Relaxed structures: Mg14AgIn

One point defect at a time was put into Mg14AgIn: Mg vacancy (site 4 of 5); Mg vacancy (site 5 of 5); N interstitial. The perfect cell has 32 atoms. Its lattice was held, and the atoms relaxed.

Mg14AgIn (P4/mmm), relaxed in r2SCAN:
{"group": "P4/mmm", "cell": {"a": 6.26, "c": 8.959}, "sites": [["Ag", "1b", 0, 0, 0.5], ["In", "1d", 0.5, 0.5, 0.5], ["Mg", "1a", 0, 0, 0], ["Mg", "1c", 0.5, 0.5, 0], ["Mg", "2e", 0, 0.5, 0.5], ["Mg", "2f", 0, 0.5, 0], ["Mg", "8r", 0.246, 0.246, 0.2572]]}

Mg14AgIn (P4/mmm), relaxed in PBEsol:
{"group": "P4/mmm", "cell": {"a": 6.236, "c": 8.977}, "sites": [["Ag", "1b", 0, 0, 0.5], ["In", "1d", 0.5, 0.5, 0.5], ["Mg", "1a", 0, 0, 0], ["Mg", "1c", 0.5, 0.5, 0], ["Mg", "2e", 0, 0.5, 0.5], ["Mg", "2f", 0, 0.5, 0], ["Mg", "8r", 0.246, 0.246, 0.2574]]}

A neutral Mg vacancy (site 4 of 5) in Mg14AgIn (P4/mmm), 32-atom cell, relaxed in r2SCAN:
{"group": "Fmmm", "cell": {"a": 12.521, "b": 12.521, "c": 17.917}, "sites": [["Ag", "8d", 0.25, 0, 0.25], ["In", "8c", 0, 0.25, 0.25], ["Mg", "4b", 0, 0, 0.5], ["Mg", "8e", 0.25, 0.25, 0], ["Mg", "8f", 0.25, 0.25, 0.25], ["Mg", "8g", 0.2466, 0, 0], ["Mg", "8h", 0, 0.2468, 0], ["Mg", "8i", 0, 0, 0.2497], ["Mg", "32p", 0.1262, 0.1228, 0.1282], ["Mg", "32p", 0.1268, 0.1231, 0.3717]]}

A neutral Mg vacancy (site 4 of 5) in Mg14AgIn (P4/mmm), 32-atom cell, relaxed in PBEsol:
{"group": "Fmmm", "cell": {"a": 12.471, "b": 12.471, "c": 17.954}, "sites": [["Ag", "8d", 0.25, 0, 0.25], ["In", "8c", 0, 0.25, 0.25], ["Mg", "4b", 0, 0, 0.5], ["Mg", "8e", 0.25, 0.25, 0], ["Mg", "8f", 0.25, 0.25, 0.25], ["Mg", "8g", 0.2445, 0, 0], ["Mg", "8h", 0, 0.2442, 0], ["Mg", "8i", 0, 0, 0.2503], ["Mg", "32p", 0.1262, 0.1228, 0.1285], ["Mg", "32p", 0.1269, 0.1232, 0.372]]}

A neutral Mg vacancy (site 5 of 5) in Mg14AgIn (P4/mmm), 32-atom cell, relaxed in r2SCAN:
31
Lattice="-6.2604 6.2604 0 -6.2604 -6.2604 0 6.2604 0 8.9587" pbc="T T T"
Mg -6.249 -3.141 0.023
Mg -9.401 0.011 0.023
Mg -6.264 -0.003 0.024
Mg -3.126 0.005 0.003
Mg -6.255 3.135 0.003
Mg -3.126 3.134 0.032
Mg -1.555 -1.555 2.295
Mg -4.71 -1.546 2.314
Mg -1.461 1.494 2.301
Mg -7.807 1.551 2.314
Mg -4.7 1.56 2.298
Mg -4.766 4.799 2.301
Mg -7.801 -1.541 2.369
Mg 2.986 0.096 4.413
Mg 0.096 2.986 4.413
In -3.113 -3.113 4.463
Ag -0.069 -0.069 4.541
Ag -6.237 0.024 4.489
Mg -3.126 0.012 4.482
Mg -6.248 3.135 4.482
In -3.126 3.134 4.466
Mg -1.549 -4.726 6.637
Mg -4.726 -1.549 6.637
Mg -1.54 4.721 6.562
Mg -1.56 -1.56 6.685
Mg 1.539 -1.527 6.653
Mg -4.712 1.548 6.668
Mg -1.527 1.539 6.653
Mg 1.553 1.553 6.7
Mg -3.109 3.152 8.938
Mg -0.014 6.246 8.929

A neutral Mg vacancy (site 5 of 5) in Mg14AgIn (P4/mmm), 32-atom cell, relaxed in PBEsol:
31
Lattice="-6.2356 6.2356 0 -6.2356 -6.2356 0 6.2356 0 8.977" pbc="T T T"
Mg -6.223 -3.13 0.023
Mg -9.366 0.013 0.023
Mg -6.241 -0.005 0.029
Mg -3.112 0.005 0.006
Mg -6.23 3.124 0.006
Mg -3.11 3.126 0.038
Mg -4.692 -1.555 2.319
Mg -1.551 -1.551 2.298
Mg -7.791 1.544 2.319
Mg -1.429 1.485 2.308
Mg -4.681 1.554 2.306
Mg -4.751 4.806 2.308
Mg -7.769 -1.533 2.382
Mg 2.964 0.1 4.425
Mg 0.1 2.964 4.425
In -3.099 -3.099 4.475
Ag -6.211 0.025 4.494
Mg -3.111 0.012 4.486
Mg -6.224 3.125 4.486
In -3.11 3.125 4.469
Ag -0.077 -0.077 4.557
Mg -1.544 -4.707 6.646
Mg -4.707 -1.544 6.646
Mg -1.534 4.702 6.569
Mg -1.555 -1.555 6.699
Mg 1.532 -1.523 6.666
Mg -4.693 1.542 6.668
Mg -1.523 1.532 6.666
Mg 1.547 1.547 6.725
Mg -0.014 6.222 8.942
Mg -3.1 3.136 8.958

A neutral N interstitial in Mg14AgIn (P4/mmm), 32-atom cell, relaxed in r2SCAN:
{"group": "Imm2", "cell": {"a": 8.854, "b": 17.917, "c": 8.854}, "sites": [["Ag", "4d", 0, 0.2541, 0.9986], ["In", "4d", 0, 0.2542, 0.5018], ["Mg", "2a", 0, 0, 0.0003], ["Mg", "2a", 0, 0, 0.4999], ["Mg", "2b", 0, 0.5, 0.5056], ["Mg", "2b", 0, 0.5, 0.9938], ["Mg", "4c", 0.2438, 0.5, 0.7496], ["Mg", "4c", 0.2479, 0.5, 0.2501], ["Mg", "4d", 0, 0.127, 0.2485], ["Mg", "4d", 0, 0.1295, 0.7502], ["Mg", "4d", 0, 0.3715, 0.2468], ["Mg", "4d", 0, 0.3786, 0.7539], ["Mg", "8e", 0.237, 0.1314, 0.9934], ["Mg", "8e", 0.2466, 0.2536, 0.751], ["Mg", "8e", 0.2484, 0.131, 0.5071], ["N", "2b", 0, 0.5, 0.7493]]}

A neutral N interstitial in Mg14AgIn (P4/mmm), 32-atom cell, relaxed in PBEsol:
{"group": "Imm2", "cell": {"a": 8.819, "b": 17.954, "c": 8.819}, "sites": [["Ag", "4d", 0, 0.2539, 0.9985], ["In", "4d", 0, 0.254, 0.5013], ["Mg", "2a", 0, 0, 0], ["Mg", "2a", 0, 0, 0.5001], ["Mg", "2b", 0, 0.5, 0.5045], ["Mg", "2b", 0, 0.5, 0.9956], ["Mg", "4c", 0.2451, 0.5, 0.7498], ["Mg", "4c", 0.2478, 0.5, 0.25], ["Mg", "4d", 0, 0.1272, 0.2484], ["Mg", "4d", 0, 0.1294, 0.7503], ["Mg", "4d", 0, 0.3714, 0.2467], ["Mg", "4d", 0, 0.378, 0.754], ["Mg", "8e", 0.2376, 0.1311, 0.9939], ["Mg", "8e", 0.2468, 0.2533, 0.751], ["Mg", "8e", 0.2489, 0.1308, 0.5066], ["N", "2b", 0, 0.5, 0.7498]]}
